Relaxed structures: Al4N3P

One point defect at a time was put into Al4N3P: N vacancy (site 1 of 2); N vacancy (site 2 of 2); H interstitial. The perfect cell has 48 atoms. Its lattice was held, and the atoms relaxed.

Al4N3P (Cmc21), relaxed in HSE06:
{"group": "Cmc2_1", "cell": {"a": 6.657, "b": 11.346, "c": 5.248}, "sites": [["Al", "4a", 0, 0.0837, 0.5159], ["Al", "4a", 0, 0.3965, 0.9308], ["Al", "8b", 0.2211, 0.1765, 0.0227], ["N", "4a", 0, 0.0852, 0.892], ["N", "8b", 0.2379, 0.1694, 0.3826], ["P", "4a", 0, 0.4091, 0.3707]]}

Al4N3P (Cmc21), relaxed in PBEsol:
{"group": "Cmc2_1", "cell": {"a": 6.679, "b": 11.35, "c": 5.25}, "sites": [["Al", "4a", 0, 0.0834, 0.5163], ["Al", "4a", 0, 0.3968, 0.9279], ["Al", "8b", 0.2204, 0.1768, 0.0231], ["N", "4a", 0, 0.085, 0.8921], ["N", "8b", 0.2371, 0.1688, 0.3835], ["P", "4a", 0, 0.4081, 0.3706]]}

Al4N3P (Cmc21), relaxed in r2SCAN:
{"group": "Cmc2_1", "cell": {"a": 6.66, "b": 11.369, "c": 5.255}, "sites": [["Al", "4a", 0, 0.0838, 0.5156], ["Al", "4a", 0, 0.3964, 0.9318], ["Al", "8b", 0.2216, 0.1762, 0.0223], ["N", "4a", 0, 0.0851, 0.8918], ["N", "8b", 0.2379, 0.1696, 0.3825], ["P", "4a", 0, 0.4096, 0.3712]]}

A neutral N vacancy (site 1 of 2) in Al4N3P (Cmc21), 48-atom cell, spin-polarized, relaxed in HSE06:
47
Lattice="3.3286 -5.6729 5.2481 3.3286 5.6729 5.2481 -6.6571 0 5.2481" pbc="T T T"
Al 0.009 -0.972 2.54
Al 1.467 2.005 2.508
N 1.604 -1.932 3.233
N 0.031 0.941 3.223
Al 1.489 -2.079 5.127
Al -1.462 -2.007 5.132
Al 1.855 3.664 5.126
Al 0.219 0.823 5.163
Al 3.406 1.186 5.546
Al -3.387 1.361 5.631
N 0.041 -1.027 5.815
N 3.314 4.707 5.818
N 1.723 -3.809 5.898
P 3.294 -1.009 5.929
P -3.289 -0.9 5.88
N 1.683 1.908 5.853
Al -1.43 2.027 7.63
Al 1.505 1.989 7.745
Al -1.853 -3.675 7.78
Al 1.866 -3.69 7.786
Al -0.004 -0.955 7.787
Al -3.322 -1.172 8.191
Al 3.309 -1.174 8.245
Al 0.008 4.474 8.249
N 0.014 0.979 8.42
N -1.587 -1.921 8.495
N 1.569 -1.932 8.499
N 5.061 -1.921 8.488
P -3.282 1.043 8.483
N 1.762 3.74 8.484
N -1.756 3.751 8.473
P 0.013 -4.667 8.559
P 3.341 1.023 8.609
Al -3.361 -4.733 10.426
Al -1.499 -1.98 10.4
Al 1.27 -2.003 10.381
Al -0.009 1.002 10.409
Al -1.838 3.72 10.373
Al 3.297 1.1 10.931
N -1.857 -3.736 11.123
N -0.08 -0.832 11.072
N 1.575 1.935 11.134
N -1.563 1.98 11.113
P 3.236 -1.18 11.177
Al -0.017 -0.925 13.032
Al -1.472 1.99 13.005
N -0.001 0.968 13.704

A neutral N vacancy (site 1 of 2) in Al4N3P (Cmc21), 48-atom cell, spin-polarized, relaxed in PBEsol:
47
Lattice="3.3397 -5.6751 5.2499 3.3397 5.6751 5.2499 -6.6793 0 5.2499" pbc="T T T"
Al 0.01 -0.968 2.54
Al 1.47 2.008 2.511
N 1.605 -1.927 3.228
N 0.031 0.94 3.225
Al 1.487 -2.086 5.125
Al -1.461 -2.016 5.132
Al 1.866 3.665 5.127
Al 0.207 0.827 5.169
Al 3.418 1.181 5.551
Al -3.389 1.359 5.657
N 0.038 -1.028 5.819
N 1.686 1.904 5.849
N 3.325 4.713 5.82
N 1.734 -3.819 5.898
P 3.301 -1.019 5.932
P -3.3 -0.911 5.875
Al -1.423 2.041 7.602
Al 1.508 1.992 7.744
Al -1.865 -3.674 7.783
Al 1.879 -3.687 7.788
Al -0.006 -0.951 7.788
Al -3.334 -1.168 8.204
Al 3.321 -1.169 8.262
Al 0.01 4.478 8.273
N 0.013 0.978 8.416
N -1.589 -1.916 8.494
N 1.57 -1.926 8.499
N 5.083 -1.915 8.487
P -3.282 1.057 8.476
N 1.775 3.747 8.483
N -1.769 3.76 8.469
P 0.014 -4.657 8.566
P 3.352 1.036 8.622
Al -3.37 -4.739 10.428
Al -1.503 -1.984 10.403
Al 1.27 -2.011 10.383
Al -0.01 1.002 10.405
Al -1.851 3.718 10.373
Al 3.307 1.091 10.959
N -1.863 -3.743 11.124
N -0.082 -0.833 11.073
N 1.575 1.926 11.136
N -1.564 1.976 11.112
P 3.245 -1.2 11.187
Al -0.017 -0.924 13.034
Al -1.475 1.991 13.008
N -0.002 0.966 13.709

A neutral N vacancy (site 1 of 2) in Al4N3P (Cmc21), 48-atom cell, spin-polarized, relaxed in r2SCAN:
47
Lattice="3.3301 -5.6847 5.2549 3.3301 5.6847 5.2549 -6.6603 0 5.2549" pbc="T T T"
Al 0.008 -0.974 2.545
Al 1.47 2.008 2.514
N 1.605 -1.938 3.237
N 0.031 0.942 3.228
Al 1.495 -2.08 5.136
Al -1.465 -2.009 5.14
Al 1.852 3.673 5.135
Al 0.219 0.824 5.171
Al 3.408 1.187 5.545
Al -3.386 1.365 5.636
N 0.042 -1.03 5.824
N 3.314 4.718 5.827
N 1.725 -3.814 5.906
P 3.302 -1.008 5.93
P -3.292 -0.901 5.883
N 1.685 1.912 5.861
Al -1.435 2.034 7.642
Al -1.853 -3.684 7.79
Al 1.864 -3.698 7.798
Al -0.004 -0.957 7.796
Al 1.509 1.991 7.758
Al -3.323 -1.175 8.195
Al 3.312 -1.176 8.246
Al 0.007 4.484 8.259
N 0.013 0.981 8.43
N -1.588 -1.926 8.504
N 1.571 -1.936 8.508
N 5.063 -1.927 8.5
P -3.284 1.04 8.488
N 1.763 3.745 8.496
N -1.759 3.76 8.488
P 0.012 -4.679 8.566
P 3.342 1.02 8.62
Al -3.362 -4.743 10.441
Al -1.494 -1.987 10.413
Al 1.272 -2.005 10.393
Al -0.01 1.004 10.424
Al -1.838 3.729 10.39
Al 3.298 1.102 10.944
N -1.858 -3.745 11.14
N -0.078 -0.831 11.089
N 1.576 1.94 11.149
N -1.566 1.985 11.129
P 3.236 -1.181 11.192
Al -1.478 1.992 13.025
Al -0.018 -0.924 13.052
N -0.002 0.971 13.723

A neutral N vacancy (site 2 of 2) in Al4N3P (Cmc21), 48-atom cell, spin-polarized, relaxed in HSE06:
47
Lattice="3.3286 -5.6729 5.2481 3.3286 5.6729 5.2481 -6.6571 0 5.2481" pbc="T T T"
Al 1.46 1.99 2.511
Al 0.001 -0.94 2.551
N -0.001 0.955 3.202
N 1.589 -1.906 3.256
Al -1.44 -1.945 5.13
Al 3.291 -4.73 5.193
Al 1.538 -1.994 5.155
Al 0.041 0.921 5.175
Al 1.78 3.677 5.164
Al 3.345 1.173 5.604
Al -3.327 1.208 5.657
N 0.061 -0.962 5.822
N 3.266 4.711 5.82
N 1.719 -3.766 5.858
P 3.499 -1.056 5.869
P -3.332 -1.015 5.913
N -1.501 1.811 5.879
N 1.605 1.913 5.87
Al -1.854 -3.668 7.737
Al 1.855 -3.7 7.738
Al -1.463 2.014 7.743
Al 0.014 -0.952 7.793
Al 1.484 2.019 7.756
Al -3.316 -1.167 8.23
Al 3.328 -1.18 8.178
Al -0.012 4.514 8.23
N -1.579 -1.922 8.442
N 1.61 -1.938 8.426
N 5.059 -1.921 8.509
P -3.32 1.043 8.539
N 0.009 1.002 8.469
P 3.327 1.018 8.536
N -1.769 3.771 8.498
N 1.743 3.772 8.482
P -0.008 -4.629 8.573
Al -1.333 -2.191 10.312
Al 1.361 -2.202 10.3
Al -0.004 1.173 10.406
Al -1.895 3.722 10.392
Al 3.311 1.159 10.842
N -1.819 -3.85 11.138
N -1.608 1.992 11.125
N 1.608 1.984 11.101
P 3.16 -1.064 11.161
Al -1.482 2.026 13.017
Al -0.022 -0.904 13.156
N -0.009 1 13.717

A neutral N vacancy (site 2 of 2) in Al4N3P (Cmc21), 48-atom cell, spin-polarized, relaxed in PBEsol:
47
Lattice="3.3397 -5.6751 5.2499 3.3397 5.6751 5.2499 -6.6793 0 5.2499" pbc="T T T"
Al 0.002 -0.938 2.549
Al 1.458 1.995 2.51
N -0.001 0.954 3.204
N 1.588 -1.899 3.255
Al -1.439 -1.95 5.13
Al 3.299 -4.738 5.187
Al 1.538 -1.998 5.156
Al 0.044 0.919 5.173
Al 1.791 3.678 5.161
Al 3.354 1.17 5.619
Al -3.338 1.202 5.685
N 0.062 -0.96 5.826
N 3.275 4.715 5.822
N 1.729 -3.773 5.857
P 3.51 -1.067 5.869
P -3.344 -1.032 5.918
N -1.501 1.805 5.878
N 1.605 1.91 5.866
Al -1.863 -3.665 7.739
Al 1.864 -3.699 7.741
Al -1.46 2.021 7.745
Al 0.014 -0.944 7.796
Al 1.484 2.025 7.756
Al 3.337 -1.175 8.194
Al -0.01 4.522 8.248
Al -3.326 -1.164 8.253
N -1.577 -1.913 8.445
N 1.608 -1.931 8.429
N 5.079 -1.915 8.505
N 0.01 0.996 8.469
P 3.339 1.03 8.538
P -3.331 1.055 8.539
N -1.778 3.78 8.493
N 1.754 3.781 8.482
P -0.008 -4.618 8.586
Al -1.33 -2.194 10.319
Al 1.359 -2.204 10.307
Al -0.003 1.157 10.411
Al -1.908 3.721 10.389
Al 3.323 1.155 10.857
N -1.83 -3.859 11.137
N -1.611 1.986 11.122
N 1.612 1.977 11.102
P 3.172 -1.075 11.167
Al -1.482 2.033 13.017
Al -0.022 -0.906 13.13
N -0.009 0.998 13.714

A neutral N vacancy (site 2 of 2) in Al4N3P (Cmc21), 48-atom cell, spin-polarized, relaxed in r2SCAN:
47
Lattice="3.3301 -5.6847 5.2549 3.3301 5.6847 5.2549 -6.6603 0 5.2549" pbc="T T T"
Al 1.463 1.99 2.518
Al 0 -0.943 2.556
N -0.002 0.956 3.208
N 1.59 -1.913 3.26
Al -1.445 -1.947 5.139
Al 3.293 -4.74 5.201
Al 1.54 -1.996 5.161
Al 0.041 0.923 5.183
Al 1.779 3.687 5.172
Al 3.347 1.177 5.606
Al -3.329 1.219 5.655
N 0.06 -0.963 5.831
N 3.268 4.722 5.829
N 1.721 -3.771 5.866
P 3.498 -1.053 5.873
P -3.333 -1.006 5.917
N -1.501 1.819 5.889
N 1.605 1.92 5.879
Al -1.852 -3.678 7.748
Al 1.853 -3.71 7.748
Al 0.014 -0.955 7.806
Al -1.466 2.014 7.757
Al 1.488 2.02 7.768
Al -3.318 -1.17 8.235
Al 3.33 -1.183 8.182
Al -0.013 4.521 8.235
N 1.611 -1.945 8.437
N -1.58 -1.929 8.452
N 5.06 -1.929 8.522
P -3.322 1.039 8.548
N 0.01 1.002 8.48
P 3.329 1.014 8.545
N -1.768 3.775 8.512
N 1.744 3.777 8.494
P -0.007 -4.646 8.577
Al -1.337 -2.191 10.327
Al 1.365 -2.202 10.315
Al -0.003 1.172 10.422
Al -1.891 3.733 10.409
Al 3.312 1.163 10.851
N -1.608 1.999 11.141
N 1.608 1.991 11.117
N -1.822 -3.854 11.154
P 3.164 -1.06 11.173
Al -1.486 2.027 13.036
Al -0.021 -0.909 13.175
N -0.009 1 13.735

A neutral H interstitial in Al4N3P (Cmc21), 48-atom cell, spin-polarized, relaxed in HSE06:
49
Lattice="3.3286 -5.6729 5.2481 3.3286 5.6729 5.2481 -6.6571 0 5.2481" pbc="T T T"
Al -0.012 -0.92 2.526
Al 1.448 2.025 2.502
N 1.526 -1.861 3.243
N -0.021 0.993 3.178
Al -1.447 -1.98 5.085
Al 1.453 -1.966 5.12
Al -0.003 0.979 5.146
Al 1.85 3.704 5.11
Al 3.328 1.2 5.552
Al -3.335 1.272 5.684
P -3.33 -0.961 5.8
N -0.008 -0.927 5.805
N 1.588 1.95 5.824
N 3.325 4.732 5.799
N 1.727 -3.719 5.862
P 3.327 -1.001 5.881
N -1.569 1.965 5.856
H -3.321 -2.543 7.085
Al -1.916 -3.604 7.725
Al -1.458 2.021 7.745
Al 1.494 2.024 7.721
Al 1.823 -3.661 7.758
Al 0.015 -0.916 7.779
Al 3.335 -1.144 8.197
Al -0.01 4.528 8.188
Al -3.327 -1.233 8.264
N 0.022 0.998 8.414
N -1.521 -1.862 8.492
N 1.598 -1.895 8.468
N 5.07 -1.907 8.47
P -3.334 1.004 8.464
P 3.383 1.072 8.468
N -1.751 3.765 8.453
N 1.732 3.778 8.451
P -0.049 -4.617 8.606
Al -1.884 3.695 10.331
Al -3.338 -4.701 10.397
Al -1.453 -1.958 10.365
Al 1.481 -1.962 10.358
Al 0.013 0.981 10.38
Al 3.337 1.207 10.768
N -1.596 1.951 11.04
N -1.767 -3.704 11.112
P 3.331 -0.982 11.146
N 0.011 -0.929 11.055
N 1.617 1.95 11.07
Al -1.392 2.087 12.942
Al -0.003 -0.917 13.027
N -0.002 0.945 13.697

A neutral H interstitial in Al4N3P (Cmc21), 48-atom cell, spin-polarized, relaxed in PBEsol:
49
Lattice="3.3397 -5.6751 5.2499 3.3397 5.6751 5.2499 -6.6793 0 5.2499" pbc="T T T"
Al -0.013 -0.918 2.525
Al 1.448 2.029 2.5
N 1.533 -1.858 3.235
N -0.02 0.99 3.178
Al -1.451 -1.98 5.089
Al 1.458 -1.97 5.116
Al -0.003 0.976 5.146
Al 1.859 3.703 5.112
Al 3.339 1.199 5.573
Al -3.345 1.271 5.696
P -3.341 -0.964 5.808
N -0.005 -0.926 5.805
N 1.587 1.945 5.824
N 3.334 4.735 5.803
N 1.74 -3.726 5.857
P 3.34 -1.011 5.884
N -1.567 1.96 5.855
H -3.331 -2.551 7.064
Al -1.927 -3.608 7.728
Al -1.457 2.025 7.748
Al 1.492 2.03 7.724
Al 1.835 -3.658 7.756
Al 0.016 -0.914 7.777
Al 3.346 -1.14 8.214
Al -0.01 4.538 8.213
Al -3.337 -1.221 8.26
N 0.022 0.994 8.418
N -1.526 -1.859 8.484
N 1.598 -1.889 8.467
N 5.091 -1.902 8.47
P -3.344 1.021 8.474
P 3.392 1.082 8.472
N -1.761 3.773 8.455
N 1.742 3.786 8.453
P -0.047 -4.6 8.606
Al -1.892 3.696 10.338
Al -3.349 -4.708 10.4
Al -1.456 -1.963 10.362
Al 1.482 -1.966 10.36
Al 0.012 0.976 10.383
Al 3.347 1.204 10.785
N -1.594 1.945 11.044
N -1.78 -3.712 11.11
N 0.01 -0.93 11.058
N 1.614 1.945 11.072
P 3.341 -0.992 11.156
Al -0.004 -0.921 13.03
Al -1.393 2.083 12.951
N -0.003 0.936 13.702

A neutral H interstitial in Al4N3P (Cmc21), 48-atom cell, spin-polarized, relaxed in r2SCAN:
49
Lattice="3.3301 -5.6847 5.2549 3.3301 5.6847 5.2549 -6.6603 0 5.2549" pbc="T T T"
Al -0.014 -0.924 2.532
Al 1.449 2.027 2.508
N 1.522 -1.865 3.246
N -0.022 0.993 3.183
Al -1.451 -1.979 5.095
Al 1.457 -1.965 5.125
Al 1.845 3.717 5.12
Al -0.003 0.982 5.154
Al 3.331 1.205 5.547
Al -3.337 1.293 5.704
P -3.332 -0.933 5.775
N -0.007 -0.926 5.814
N 1.59 1.957 5.829
N 3.325 4.742 5.81
N 1.725 -3.722 5.871
P 3.328 -0.995 5.881
N -1.565 1.978 5.865
H -3.321 -2.608 7.155
Al -1.924 -3.613 7.738
Al 1.499 2.027 7.731
Al 1.821 -3.671 7.771
Al 0.017 -0.918 7.789
Al -1.459 2.023 7.758
Al -3.329 -1.249 8.24
Al 3.338 -1.147 8.197
Al -0.011 4.537 8.202
N 0.024 0.999 8.425
N -1.515 -1.866 8.5
N 1.601 -1.9 8.48
N 5.072 -1.915 8.483
P -3.335 0.993 8.461
P 3.387 1.068 8.47
N -1.755 3.768 8.465
N 1.732 3.782 8.463
P -0.052 -4.627 8.624
Al -1.883 3.707 10.347
Al -3.341 -4.713 10.414
Al -1.458 -1.954 10.376
Al 1.489 -1.958 10.374
Al 0.014 0.984 10.392
Al 3.339 1.213 10.766
N -1.773 -3.702 11.128
N 0.011 -0.929 11.07
N -1.596 1.959 11.05
N 1.619 1.958 11.086
P 3.334 -0.972 11.165
Al -0.004 -0.923 13.047
Al -1.39 2.089 12.96
N -0.004 0.931 13.723
